Relaxed structures: TiRhP

In TiRhP, one P atom in 9 (next to 6 Rh and 3 Ti) was replaced by As or Se. All runs used one cell of 27 atoms, in which the atoms and the lattice relaxed.

TiRhP (P31m), relaxed in r2SCAN (our DFT code):
{"group": "P31m", "cell": {"a": 6.251, "c": 3.653}, "sites": [["P", "1a", 0, 0, 0.9997], ["P", "2b", "1/3", "2/3", 0.5003], ["Rh", "3c", 0, 0.2601, 0.4996], ["Ti", "3c", 0, 0.5902, 0.0003]]}

TiRhP (P31m), relaxed in PBEsol (our DFT code):
{"group": "P31m", "cell": {"a": 6.218, "c": 3.623}, "sites": [["P", "1a", 0, 0, 0.0003], ["P", "2b", "1/3", "2/3", 0.4997], ["Rh", "3c", 0, 0.2585, 0.5003], ["Ti", "3c", 0, 0.5899, 0.9998]]}

TiRhP (P31m), relaxed in OFR2 (VASP):
{"group": "P31m", "cell": {"a": 6.236, "c": 3.641}, "sites": [["P", "1a", 0, 0, 0.9997], ["P", "2b", "1/3", "2/3", 0.5003], ["Rh", "3c", 0, 0.2597, 0.4996], ["Ti", "3c", 0, 0.5903, 0.0002]]}

TiRhP (P31m), relaxed in r2SCAN+D3(BJ)-ATM (our DFT code):
{"group": "P31m", "cell": {"a": 6.235, "c": 3.641}, "sites": [["P", "1a", 0, 0, 0.9997], ["P", "2b", "1/3", "2/3", 0.5003], ["Rh", "3c", 0, 0.26, 0.4996], ["Ti", "3c", 0, 0.5901, 0.0003]]}

TiRhP (P31m), relaxed in HSE06 (our DFT code):
{"group": "P31m", "cell": {"a": 6.226, "c": 3.627}, "sites": [["P", "1a", 0, 0, 0.9996], ["P", "2b", "1/3", "2/3", 0.5005], ["Rh", "3c", 0, 0.2616, 0.4994], ["Ti", "3c", 0, 0.5897, 0.0004]]}

As substituting for P (next to 6 Rh and 3 Ti) in TiRhP (P31m), 1 in 9, relaxed in r2SCAN (our DFT code):
{"group": "R3m", "cell": {"a": 10.86, "c": 11.022}, "sites": [["As", "3a", 0, 0, 0.9993], ["P", "3a", 0, 0, 0.3336], ["P", "3a", 0, 0, 0.6666], ["P", "18c", 0.001, 0.3341, 0.1668], ["Rh", "9b", 0.1722, 0.0861, 0.5004], ["Rh", "9b", 0.1765, 0.0883, 0.1706], ["Rh", "9b", 0.1768, 0.0884, 0.8284], ["Ti", "9b", 0.0564, 0.5282, 0.6677], ["Ti", "9b", 0.0592, 0.5296, 0.3337], ["Ti", "9b", 0.0605, 0.5303, 0.9991]]}

As substituting for P (next to 6 Rh and 3 Ti) in TiRhP (P31m), 1 in 9, relaxed in PBEsol (our DFT code):
{"group": "R3m", "cell": {"a": 10.798, "c": 10.939}, "sites": [["As", "3a", 0, 0, 0.9994], ["P", "3a", 0, 0, 0.3338], ["P", "3a", 0, 0, 0.6664], ["P", "18c", 0.0008, 0.334, 0.1668], ["Rh", "9b", 0.1713, 0.0856, 0.5004], ["Rh", "9b", 0.1751, 0.0875, 0.1706], ["Rh", "9b", 0.1754, 0.0877, 0.8285], ["Ti", "9b", 0.0565, 0.5283, 0.6676], ["Ti", "9b", 0.059, 0.5295, 0.3336], ["Ti", "9b", 0.0604, 0.5302, 0.9992]]}

As substituting for P (next to 6 Rh and 3 Ti) in TiRhP (P31m), 1 in 9, relaxed in OFR2 (VASP):
{"group": "R3m", "cell": {"a": 10.832, "c": 10.987}, "sites": [["As", "3a", 0, 0, 0.9993], ["P", "3a", 0, 0, 0.3336], ["P", "3a", 0, 0, 0.6667], ["P", "18c", 0.001, 0.3341, 0.1668], ["Rh", "9b", 0.1718, 0.0859, 0.5005], ["Rh", "9b", 0.1763, 0.0881, 0.1705], ["Rh", "9b", 0.1766, 0.0883, 0.8285], ["Ti", "9b", 0.0564, 0.5282, 0.6677], ["Ti", "9b", 0.0593, 0.5296, 0.3338], ["Ti", "9b", 0.0607, 0.5303, 0.9989]]}

As substituting for P (next to 6 Rh and 3 Ti) in TiRhP (P31m), 1 in 9, relaxed in r2SCAN+D3(BJ)-ATM (our DFT code):
{"group": "R3m", "cell": {"a": 10.831, "c": 10.986}, "sites": [["As", "3a", 0, 0, 0.9993], ["P", "3a", 0, 0, 0.3337], ["P", "3a", 0, 0, 0.6666], ["P", "18c", 0.0009, 0.3341, 0.1668], ["Rh", "9b", 0.1721, 0.0861, 0.5004], ["Rh", "9b", 0.1763, 0.0882, 0.1705], ["Rh", "9b", 0.1767, 0.0883, 0.8285], ["Ti", "9b", 0.0565, 0.5282, 0.6676], ["Ti", "9b", 0.0591, 0.5296, 0.3337], ["Ti", "9b", 0.0605, 0.5303, 0.9991]]}

As substituting for P (next to 6 Rh and 3 Ti) in TiRhP (P31m), 1 in 9, relaxed in HSE06 (our DFT code):
{"group": "R3m", "cell": {"a": 10.818, "c": 10.935}, "sites": [["As", "3a", 0, 0, 0.9992], ["P", "3a", 0, 0, 0.3335], ["P", "3a", 0, 0, 0.667], ["P", "18c", 0.0011, 0.3342, 0.1668], ["Rh", "9b", 0.173, 0.0865, 0.5007], ["Rh", "9b", 0.1775, 0.0888, 0.17], ["Rh", "9b", 0.178, 0.089, 0.8288], ["Ti", "9b", 0.0561, 0.528, 0.6674], ["Ti", "9b", 0.059, 0.5295, 0.334], ["Ti", "9b", 0.0606, 0.5303, 0.9989]]}

Se substituting for P (next to 6 Rh and 3 Ti) in TiRhP (P31m), 1 in 9, relaxed in r2SCAN (our DFT code):
{"group": "R3m", "cell": {"a": 10.884, "c": 11.013}, "sites": [["P", "3a", 0, 0, 0.3342], ["P", "3a", 0, 0, 0.665], ["P", "18c", 0.0014, 0.3341, 0.1668], ["Rh", "9b", 0.1727, 0.0864, 0.4994], ["Rh", "9b", 0.179, 0.0895, 0.8247], ["Rh", "9b", 0.1791, 0.0896, 0.1754], ["Se", "3a", 0, 0, 0.0002], ["Ti", "9b", 0.0594, 0.5297, 0.3339], ["Ti", "9b", 0.0598, 0.5299, 0.9983], ["Ti", "9b", 0.0628, 0.5314, 0.6682]]}

Se substituting for P (next to 6 Rh and 3 Ti) in TiRhP (P31m), 1 in 9, relaxed in PBEsol (our DFT code):
{"group": "R3m", "cell": {"a": 10.81, "c": 10.945}, "sites": [["P", "3a", 0, 0, 0.3345], ["P", "3a", 0, 0, 0.6647], ["P", "18c", 0.001, 0.334, 0.1668], ["Rh", "9b", 0.1718, 0.0859, 0.4995], ["Rh", "9b", 0.1769, 0.0885, 0.8252], ["Rh", "9b", 0.1774, 0.0887, 0.1749], ["Se", "3a", 0, 0, 0.0003], ["Ti", "9b", 0.0587, 0.5293, 0.3335], ["Ti", "9b", 0.0597, 0.5298, 0.9986], ["Ti", "9b", 0.0627, 0.5314, 0.6682]]}

Se substituting for P (next to 6 Rh and 3 Ti) in TiRhP (P31m), 1 in 9, relaxed in OFR2 (VASP):
{"group": "R3m", "cell": {"a": 10.854, "c": 10.98}, "sites": [["P", "3a", 0, 0, 0.3342], ["P", "3a", 0, 0, 0.6651], ["P", "18c", 0.0014, 0.3342, 0.1668], ["Rh", "9b", 0.1723, 0.0862, 0.4995], ["Rh", "9b", 0.1787, 0.0893, 0.8247], ["Rh", "9b", 0.1789, 0.0894, 0.1753], ["Se", "3a", 0, 0, 0.0001], ["Ti", "9b", 0.0592, 0.5296, 0.334], ["Ti", "9b", 0.0599, 0.5299, 0.9982], ["Ti", "9b", 0.0629, 0.5314, 0.6682]]}

Se substituting for P (next to 6 Rh and 3 Ti) in TiRhP (P31m), 1 in 9, relaxed in r2SCAN+D3(BJ)-ATM (our DFT code):
{"group": "R3m", "cell": {"a": 10.855, "c": 10.977}, "sites": [["P", "3a", 0, 0, 0.3343], ["P", "3a", 0, 0, 0.665], ["P", "18c", 0.0013, 0.3341, 0.1668], ["Rh", "9b", 0.1726, 0.0863, 0.4995], ["Rh", "9b", 0.1788, 0.0894, 0.8248], ["Rh", "9b", 0.1789, 0.0895, 0.1752], ["Se", "3a", 0, 0, 0.0001], ["Ti", "9b", 0.0593, 0.5297, 0.3339], ["Ti", "9b", 0.0598, 0.5299, 0.9984], ["Ti", "9b", 0.0626, 0.5313, 0.6681]]}

Se substituting for P (next to 6 Rh and 3 Ti) in TiRhP (P31m), 1 in 9, relaxed in HSE06 (our DFT code):
{"group": "R3m", "cell": {"a": 10.856, "c": 10.895}, "sites": [["P", "3a", 0, 0, 0.3341], ["P", "3a", 0, 0, 0.6654], ["P", "18c", 0.0013, 0.3342, 0.1667], ["Rh", "9b", 0.1746, 0.0873, 0.4997], ["Rh", "9b", 0.1801, 0.0901, 0.1745], ["Rh", "9b", 0.1802, 0.0901, 0.8255], ["Se", "3a", 0, 0, 0], ["Ti", "9b", 0.0599, 0.5299, 0.3343], ["Ti", "9b", 0.06, 0.53, 0.9983], ["Ti", "9b", 0.0626, 0.5313, 0.6678]]}
